Crystal record: Sr2Cd3Bi2O2 (I4/mmm)

This crystal was modelled from Sr2Mn3Bi2O2 (I4/mmm) by replacing Mn by Cd.

We optimised the atoms and lattice with plane-wave PBEsol in VASP, keeping the symmetry. We then ran the hybrid HSE06 (VASP) on the result.

Computing times, on virtual CPUs of a shared Intel Xeon server
Method | k-points | One run
PBEsol (VASP) | 8×8×8 | 2 min on 4 CPUs
r2SCAN (VASP) | 8×8×8 | 7.6 min on 4 CPUs
MS0 (VASP) | 8×8×8 | 15 min on 2 CPUs
HSE06 (VASP) | 4×4×4 | 15 min on 16 CPUs
One run is the wall time to compute the 9-atom cell from scratch, at fixed geometry with those k-points, plus any analysis of its bands, orbitals and charges, which differs between methods.

A machine-learned potential finds that this structure, once disturbed, distorts and gains at least 41 meV per atom. Spin-orbit coupling is left out of the properties listed below, though the crystal holds Bi.

data_Sr2Cd3Bi2O2
_symmetry_space_group_name_H-M 'I4/mmm'
_symmetry_Int_Tables_number 139
_cell_length_a 4.461
_cell_length_b 4.461
_cell_length_c 20.71
_cell_angle_alpha 90
_cell_angle_beta 90
_cell_angle_gamma 90
loop_
_atom_site_label
_atom_site_fract_x
_atom_site_fract_y
_atom_site_fract_z
O1 0 0.5 0
Cd1 0 0 0
Cd2 0 0.5 0.25
Sr1 0 0 0.424
Bi1 0 0 0.1558

Method | Band gap (eV) | Formation energy (eV/atom) | Volume per atom (Å³)
PBEsol | 0.00 | −1.062 | 22.90
HSE06 | 0.16 | n/a | n/a

It has no band gap in PBEsol. The machine-learned potential MACE-MPA-0 has no result, as it relaxes the crystal to another structure.